Relaxed structures: SnGe2N4

One point defect at a time was put into SnGe2N4: N vacancy; Ge vacancy; Sn vacancy. The perfect cell has 28 atoms. Its lattice was held, and the atoms relaxed.

SnGe2N4 (Fd-3m), relaxed in r2SCAN+D3(BJ):
{"group": "Fd-3m", "origin": 2, "cell": {"a": 8.482}, "sites": [["Ge", "16d", 0, 0, 0.5], ["N", "32e", 0.0142, 0.0142, 0.7358], ["Sn", "8a", 0.125, 0.125, 0.125]]}

A neutral N vacancy in SnGe2N4 (Fd-3m), 28-atom cell, relaxed in r2SCAN:
27
Lattice="-4.254 0 4.254 -4.254 0 -4.254 0 -8.5079 0" pbc="T T T"
N -5.138 -3.359 -3.279
Ge -3.183 -3.051 -3.183
N -5.444 -7.334 -3.052
N -3.07 -1.149 -3.07
Sn -2.283 -6.238 -2.283
Sn -6.366 -2.146 -2.112
N -7.306 -7.334 -1.19
N -5.442 -5.455 -1.188
N -3.048 -3.078 -1.178
N -1.169 -1.214 -1.169
Ge -1.05 -3.223 -1.05
Ge -5.293 -7.465 -1.039
Ge -3.17 -1.033 -1.043
N -3.287 -7.57 -0.94
N -0.912 -5.246 -0.912
N -7.533 -3.359 -0.884
N -5.182 -0.964 -0.928
Sn -0.016 -8.477 -0.016
Sn -4.276 -4.246 -0.022
N -5.194 -7.57 0.967
Ge -3.206 -7.464 1.048
Ge -1.142 -5.35 1.036
N -3.297 -0.953 0.957
Ge -5.297 -1.033 1.084
N -3.084 -5.428 1.17
N -5.432 -3.078 1.206
Ge -3.218 -5.35 3.112

A neutral N vacancy in SnGe2N4 (Fd-3m), 28-atom cell, relaxed in PBEsol:
27
Lattice="-4.259 0 4.259 -4.259 0 -4.259 0 -8.518 0" pbc="T T T"
N -5.14 -3.375 -3.278
Ge -3.178 -3.076 -3.178
N -5.448 -7.334 -3.055
N -3.071 -1.159 -3.071
Sn -2.294 -6.24 -2.294
Sn -6.378 -2.154 -2.119
N -7.314 -7.334 -1.189
N -5.454 -5.457 -1.195
N -3.043 -3.081 -1.171
N -1.167 -1.214 -1.167
Ge -5.299 -7.473 -1.04
Ge -1.044 -3.226 -1.044
Ge -3.173 -1.035 -1.046
N -3.292 -7.575 -0.946
N -0.91 -5.254 -0.91
N -7.537 -3.375 -0.881
N -5.189 -0.967 -0.93
Sn -0.011 -8.487 -0.011
Sn -4.285 -4.242 -0.026
N -5.205 -7.575 0.967
Ge -3.213 -7.471 1.046
Ge -1.158 -5.353 1.037
N -3.301 -0.945 0.958
Ge -5.305 -1.035 1.085
N -3.097 -5.438 1.162
N -5.43 -3.081 1.216
Ge -3.222 -5.353 3.101

A neutral N vacancy in SnGe2N4 (Fd-3m), 28-atom cell, relaxed in r2SCAN+D3(BJ):
27
Lattice="-4.2411 0 4.2411 -4.2411 0 -4.2411 0 -8.4823 0" pbc="T T T"
N -5.123 -3.35 -3.268
Ge -3.172 -3.048 -3.172
N -3.06 -1.147 -3.06
N -5.427 -7.313 -3.043
Sn -2.281 -6.213 -2.281
Sn -6.348 -2.139 -2.106
N -7.284 -7.313 -1.186
N -5.424 -5.439 -1.183
N -3.038 -3.069 -1.173
N -1.165 -1.211 -1.165
Ge -5.277 -7.442 -1.036
Ge -1.047 -3.214 -1.047
Ge -3.16 -1.03 -1.041
N -3.276 -7.544 -0.94
N -0.912 -5.232 -0.912
N -7.509 -3.35 -0.882
N -5.167 -0.961 -0.925
Sn -0.016 -8.453 -0.016
Sn -4.262 -4.235 -0.02
N -5.181 -7.544 0.966
Ge -3.196 -7.438 1.045
Ge -1.134 -5.335 1.033
N -3.287 -0.949 0.954
Ge -5.282 -1.03 1.081
N -3.073 -5.412 1.168
N -5.414 -3.069 1.203
Ge -3.209 -5.335 3.107

A neutral Ge vacancy in SnGe2N4 (Fd-3m), 28-atom cell, spin-polarized, relaxed in r2SCAN:
{"group": "P2/m", "cell": {"a": 6.016, "b": 6.016, "c": 8.508, "beta": 90.0}, "sites": [["Ge", "1a", 0, 0, 0], ["Ge", "1f", 0, 0.5, 0.5], ["Ge", "1h", 0.5, 0.5, 0.5], ["Ge", "4o", 0.2472, 0.2513, 0.753], ["N", "2m", 0.0259, 0, 0.7631], ["N", "2m", 0.4564, 0, 0.7429], ["N", "2n", 0.0238, 0.5, 0.7303], ["N", "2n", 0.4688, 0.5, 0.7371], ["N", "4o", 0.2242, 0.2341, 0.9805], ["N", "4o", 0.2511, 0.2792, 0.5143], ["Sn", "2m", 0.2473, 0, 0.3771], ["Sn", "2n", 0.2504, 0.5, 0.1268]]}

A neutral Ge vacancy in SnGe2N4 (Fd-3m), 28-atom cell, spin-polarized, relaxed in PBEsol:
{"group": "P2/m", "cell": {"a": 6.023, "b": 6.023, "c": 8.518, "beta": 90.0}, "sites": [["Ge", "1a", 0, 0, 0], ["Ge", "1f", 0, 0.5, 0.5], ["Ge", "1h", 0.5, 0.5, 0.5], ["Ge", "4o", 0.2503, 0.249, 0.7526], ["N", "2m", 0.0256, 0, 0.7632], ["N", "2m", 0.4564, 0, 0.7424], ["N", "2n", 0.0257, 0.5, 0.7314], ["N", "2n", 0.4698, 0.5, 0.7366], ["N", "4o", 0.2246, 0.2342, 0.9799], ["N", "4o", 0.2501, 0.2801, 0.5136], ["Sn", "2m", 0.2498, 0, 0.3763], ["Sn", "2n", 0.2496, 0.5, 0.1266]]}

A neutral Ge vacancy in SnGe2N4 (Fd-3m), 28-atom cell, spin-polarized, relaxed in r2SCAN+D3(BJ):
{"group": "P2/m", "cell": {"a": 5.998, "b": 5.998, "c": 8.482, "beta": 90.0}, "sites": [["Ge", "1a", 0, 0, 0], ["Ge", "1f", 0, 0.5, 0.5], ["Ge", "1h", 0.5, 0.5, 0.5], ["Ge", "4o", 0.2477, 0.2511, 0.7531], ["N", "2m", 0.0262, 0, 0.7632], ["N", "2m", 0.4573, 0, 0.7439], ["N", "2n", 0.024, 0.5, 0.7306], ["N", "2n", 0.4689, 0.5, 0.737], ["N", "4o", 0.2253, 0.2337, 0.9808], ["N", "4o", 0.2511, 0.279, 0.5143], ["Sn", "2m", 0.2472, 0, 0.3767], ["Sn", "2n", 0.2507, 0.5, 0.127]]}

A neutral Sn vacancy in SnGe2N4 (Fd-3m), 28-atom cell, relaxed in r2SCAN:
{"group": "P-4m2", "cell": {"a": 6.016, "c": 8.508}, "sites": [["Ge", "4j", 0, 0.256, 0.3767], ["Ge", "4k", 0.266, 0.5, 0.128], ["N", "4j", 0, 0.2179, 0.6167], ["N", "4j", 0, 0.3269, 0.1427], ["N", "4k", 0.2252, 0.5, 0.3671], ["N", "4k", 0.2803, 0.5, 0.8884], ["Sn", "1c", 0.5, 0.5, 0.5], ["Sn", "2g", 0, 0.5, 0.7548]]}

A neutral Sn vacancy in SnGe2N4 (Fd-3m), 28-atom cell, relaxed in PBEsol:
{"group": "P-4m2", "cell": {"a": 6.023, "c": 8.518}, "sites": [["Ge", "4j", 0, 0.2561, 0.3766], ["Ge", "4k", 0.2661, 0.5, 0.1282], ["N", "4j", 0, 0.218, 0.6163], ["N", "4j", 0, 0.3267, 0.1439], ["N", "4k", 0.2258, 0.5, 0.3668], ["N", "4k", 0.2794, 0.5, 0.8888], ["Sn", "1c", 0.5, 0.5, 0.5], ["Sn", "2g", 0, 0.5, 0.754]]}

A neutral Sn vacancy in SnGe2N4 (Fd-3m), 28-atom cell, relaxed in r2SCAN+D3(BJ):
{"group": "P-4m2", "cell": {"a": 5.998, "c": 8.482}, "sites": [["Ge", "4j", 0, 0.2556, 0.3764], ["Ge", "4k", 0.2656, 0.5, 0.1278], ["N", "4j", 0, 0.218, 0.6167], ["N", "4j", 0, 0.325, 0.1418], ["N", "4k", 0.2251, 0.5, 0.3668], ["N", "4k", 0.2802, 0.5, 0.8883], ["Sn", "1c", 0.5, 0.5, 0.5], ["Sn", "2g", 0, 0.5, 0.7549]]}
